Relaxed structures: Cs2ClBr

In Cs2ClBr, every Cs atom was replaced by K, Rb, Ag or Au. Each began in the structure of Cs2ClBr, and the atoms and the lattice relaxed within its symmetry.

Rb2ClBr (P4/mmm), relaxed in PBE (VASP):
{"group": "P4/mmm", "cell": {"a": 4.099, "c": 8.206}, "sites": [["Br", "1c", 0.5, 0.5, 0], ["Cl", "1d", 0.5, 0.5, 0.5], ["Rb", "2g", 0, 0, 0.2585]]}

Rb2ClBr (P4/mmm), held on the lattice of Cs2ClBr, relaxed in PBE (VASP):
{"group": "P4/mmm", "cell": {"a": 4.297, "c": 8.61}, "sites": [["Br", "1c", 0.5, 0.5, 0], ["Cl", "1d", 0.5, 0.5, 0.5], ["Rb", "2g", 0, 0, 0.2571]]}
